Relaxed structures: CdHg4Se4Te

Films of CdHg4Se4Te with (010) faces were cut to different thicknesses. Each has the bulk's composition, and bare surfaces. Indices refer to the conventional cell of the ordered crystal (Imm2). On the tetragonal axes of the simpler crystal in which Cd and Hg aren't told apart, (010) is of the type {100}. The in-plane lattice was held at the bulk's, and all atoms relaxed.

The (010) surface of CdHg4Se4Te (Imm2), 4.5 Å film, relaxed in PBE:
20
Lattice="31.4647 0 0 0 4.4881 0 0 0 15.2451" pbc="T T F"
Te 17.453 0 6.063
Se 4.912 0 6.323
Se 30.148 0 6.278
Se 11.303 0 6.359
Se 23.827 0 6.404
Hg 6.049 2.244 7.206
Hg 18.699 2.244 7.178
Hg 12.399 2.244 7.302
Hg 24.956 2.244 7.293
Cd 31.176 2.244 7.253
Hg 28.131 0 7.943
Hg 9.223 0 7.952
Cd 15.444 0 7.992
Hg 21.781 0 8.04
Hg 2.967 0 8.067
Se 8.094 2.244 8.841
Se 20.644 2.244 8.922
Se 27.035 2.244 8.886
Se 14.416 2.244 8.967
Te 1.721 2.244 9.183

The (010) surface of CdHg4Se4Te (Imm2), 6.7 Å film, relaxed in PBE:
30
Lattice="31.4647 0 0 0 4.4881 0 0 0 17.4902" pbc="T T F"
Te 17.283 0 6.23
Se 29.765 0 6.336
Se 4.861 0 6.392
Se 11.055 0 6.369
Se 23.654 0 6.368
Cd 31.022 2.244 6.894
Hg 6.116 2.244 6.991
Hg 12.309 2.244 6.978
Hg 18.726 2.244 7.001
Hg 24.908 2.244 6.976
Hg 3.517 0 8.745
Hg 9.765 0 8.745
Cd 15.905 0 8.745
Hg 22.368 0 8.745
Hg 28.546 0 8.745
Te 1.694 2.244 8.745
Se 8.137 2.244 8.745
Se 14.324 2.244 8.745
Se 20.736 2.244 8.745
Se 26.915 2.244 8.745
Hg 6.116 2.244 10.5
Hg 12.309 2.244 10.512
Hg 18.726 2.244 10.489
Hg 24.908 2.244 10.515
Cd 31.022 2.244 10.596
Se 4.861 0 11.099
Se 11.055 0 11.121
Se 23.654 0 11.122
Se 29.765 0 11.154
Te 17.283 0 11.261

The (010) surface of CdHg4Se4Te (Imm2), 9.0 Å film, relaxed in PBE:
40
Lattice="31.4647 0 0 0 4.4881 0 0 0 19.7352" pbc="T T F"
Se 5.022 0 6.243
Te 17.394 0 6.222
Se 29.791 0 6.214
Se 11.195 0 6.316
Se 23.712 0 6.4
Cd 30.958 2.244 6.961
Hg 6.165 2.244 7.116
Hg 12.339 2.244 7.174
Hg 18.703 2.244 7.249
Hg 24.882 2.244 7.226
Hg 3.256 0 8.182
Hg 9.482 0 8.323
Hg 22.019 0 8.42
Hg 28.268 0 8.383
Cd 15.697 0 8.469
Te 1.635 2.244 8.769
Se 8.083 2.244 8.901
Se 14.274 2.244 8.96
Se 20.636 2.244 9.037
Se 26.869 2.244 8.953
Se 4.904 0 10.699
Se 11.137 0 10.783
Se 23.816 0 10.834
Se 30.006 0 10.775
Te 17.368 0 10.967
Hg 6.286 2.244 11.316
Cd 31.43 2.244 11.266
Hg 12.535 2.244 11.353
Hg 25.214 2.244 11.413
Hg 18.988 2.244 11.554
Hg 2.971 0 12.487
Hg 9.15 0 12.51
Hg 21.897 0 12.619
Hg 28.072 0 12.562
Cd 15.225 0 12.775
Se 7.98 2.244 13.335
Se 26.927 2.244 13.42
Te 1.661 2.244 13.513
Se 14.058 2.244 13.521
Se 20.754 2.244 13.492
